Relaxed structures: SrCd2As2

In SrCd2As2, every Cd atom was replaced by Mg or Zn. Each began in the structure of SrCd2As2, and the atoms and the lattice relaxed within its symmetry.

SrCd2As2 (P-3m1), relaxed in PBEsol (VASP):
{"group": "P-3m1", "cell": {"a": 4.442, "c": 7.336}, "sites": [["As", "2d", "1/3", "2/3", 0.2485], ["Cd", "2d", "1/3", "2/3", 0.6321], ["Sr", "1a", 0, 0, 0]]}

SrCd2As2 (P-3m1), relaxed in WC (GPAW):
{"group": "P-3m1", "cell": {"a": 4.437, "c": 7.343}, "sites": [["As", "2d", "1/3", "2/3", 0.2492], ["Cd", "2d", "1/3", "2/3", 0.6319], ["Sr", "1a", 0, 0, 0]]}

SrMg2As2 (P-3m1), relaxed in PBEsol (VASP):
{"group": "P-3m1", "cell": {"a": 4.4, "c": 7.34}, "sites": [["As", "2d", "1/3", "2/3", 0.2591], ["Mg", "2d", "1/3", "2/3", 0.6292], ["Sr", "1a", 0, 0, 0]]}

SrMg2As2 (P-3m1), relaxed in WC (GPAW):
{"group": "P-3m1", "cell": {"a": 4.402, "c": 7.348}, "sites": [["As", "2d", "1/3", "2/3", 0.2591], ["Mg", "2d", "1/3", "2/3", 0.6293], ["Sr", "1a", 0, 0, 0]]}

SrZn2As2 (P-3m1), relaxed in WC (GPAW):
{"group": "P-3m1", "cell": {"a": 4.189, "c": 7.199}, "sites": [["As", "2d", "1/3", "2/3", 0.2706], ["Sr", "1a", 0, 0, 0], ["Zn", "2d", "1/3", "2/3", 0.6291]]}

SrMg2As2 (P-3m1), held on the lattice of SrCd2As2, relaxed in PBEsol (VASP):
{"group": "P-3m1", "cell": {"a": 4.442, "c": 7.336}, "sites": [["As", "2d", "1/3", "2/3", 0.2593], ["Mg", "2d", "1/3", "2/3", 0.6297], ["Sr", "1a", 0, 0, 0]]}

SrMg2As2 (P-3m1), held on the lattice of SrCd2As2, relaxed in WC (GPAW):
{"group": "P-3m1", "cell": {"a": 4.437, "c": 7.343}, "sites": [["As", "2d", "1/3", "2/3", 0.2592], ["Mg", "2d", "1/3", "2/3", 0.6297], ["Sr", "1a", 0, 0, 0]]}
